Relaxed structures: LaOs2Si2

Films of LaOs2Si2 with (100) faces were cut to different thicknesses. Each has the bulk's composition, and bare surfaces. The in-plane lattice was held at the bulk's, and all atoms relaxed.

LaOs2Si2 (I4/mmm), relaxed in r2SCAN (VASP):
{"group": "I4/mmm", "cell": {"a": 4.239, "c": 9.997}, "sites": [["La", "2a", 0, 0, 0], ["Os", "4d", 0, 0.5, 0.25], ["Si", "4e", 0, 0, 0.3617]]}

The (100) surface of LaOs2Si2 (I4/mmm), 4.2 Å film, relaxed in r2SCAN (VASP):
10
Lattice="9.9975 0 0 0 4.2389 0 0 0 15.0979" pbc="T T F"
Si 1.231 2.119 6.231
Si 8.767 2.119 6.231
La 4.999 2.119 6.682
Os 2.351 0 6.857
Os 7.646 0 6.857
Os 2.648 2.119 8.241
Os 7.35 2.119 8.241
La 0 0 8.416
Si 3.768 0 8.867
Si 6.229 0 8.867

The (100) surface of LaOs2Si2 (I4/mmm), 4.2 Å film, relaxed in PBEsol (VASP):
10
Lattice="9.9425 0 0 0 4.1958 0 0 0 15.0979" pbc="T T F"
Si 1.225 2.098 6.205
Si 8.717 2.098 6.205
La 4.971 2.098 6.71
Os 2.357 0 6.853
Os 7.585 0 6.853
Os 2.614 2.098 8.245
Os 7.328 2.098 8.245
La 0 0 8.387
Si 3.746 0 8.893
Si 6.196 0 8.893

The (100) surface of LaOs2Si2 (I4/mmm), 6.3 Å film, relaxed in r2SCAN (VASP):
15
Lattice="9.9975 0 0 0 4.2389 0 0 0 17.1958" pbc="T T F"
La 4.999 2.119 6.393
Si 1.431 2.119 6.486
Si 8.567 2.119 6.486
Os 2.527 0 6.605
Os 7.471 0 6.605
La 0 0 8.598
Si 3.753 0 8.598
Si 6.244 0 8.598
Os 2.582 2.119 8.598
Os 7.415 2.119 8.598
Os 2.527 0 10.591
Os 7.471 0 10.591
Si 1.431 2.119 10.71
Si 8.567 2.119 10.71
La 4.999 2.119 10.802

The (100) surface of LaOs2Si2 (I4/mmm), 6.3 Å film, relaxed in PBEsol (VASP):
15
Lattice="9.9425 0 0 0 4.1958 0 0 0 17.1958" pbc="T T F"
La 4.971 2.098 6.437
Si 1.363 2.098 6.491
Si 8.579 2.098 6.491
Os 2.501 0 6.629
Os 7.441 0 6.629
La 0 0 8.598
Si 3.753 0 8.598
Si 6.19 0 8.598
Os 2.552 2.098 8.598
Os 7.39 2.098 8.598
Os 2.501 0 10.567
Os 7.441 0 10.567
Si 1.363 2.098 10.705
Si 8.579 2.098 10.705
La 4.971 2.098 10.759

The (100) surface of LaOs2Si2 (I4/mmm), 8.4 Å film, relaxed in r2SCAN (VASP):
20
Lattice="9.9975 0 0 0 4.2389 0 0 0 19.2937" pbc="T T F"
La 4.999 2.119 6.334
Si 1.649 2.119 6.433
Si 8.348 2.119 6.433
Os 2.699 0 6.625
Os 7.299 0 6.625
La 0 0 8.311
Os 2.608 2.119 8.639
Os 7.39 2.119 8.639
Si 3.762 0 8.73
Si 6.236 0 8.73
Si 1.237 2.119 10.564
Si 8.761 2.119 10.564
Os 2.391 0 10.655
Os 7.606 0 10.655
La 4.999 2.119 10.982
Os 2.3 2.119 12.669
Os 7.698 2.119 12.669
Si 3.349 0 12.861
Si 6.648 0 12.861
La 0 0 12.96

The (100) surface of LaOs2Si2 (I4/mmm), 8.4 Å film, relaxed in PBEsol (VASP):
20
Lattice="9.9425 0 0 0 4.1958 0 0 0 19.2937" pbc="T T F"
La 4.971 2.098 6.406
Si 1.524 2.098 6.456
Si 8.419 2.098 6.456
Os 2.638 0 6.651
Os 7.304 0 6.651
La 0 0 8.373
Os 2.579 2.098 8.633
Os 7.363 2.098 8.633
Si 3.753 0 8.725
Si 6.19 0 8.725
Si 1.219 2.098 10.568
Si 8.724 2.098 10.568
Os 2.392 0 10.661
Os 7.551 0 10.661
La 4.971 2.098 10.92
Os 2.333 2.098 12.643
Os 7.609 2.098 12.643
Si 3.448 0 12.837
Si 6.495 0 12.837
La 0 0 12.887
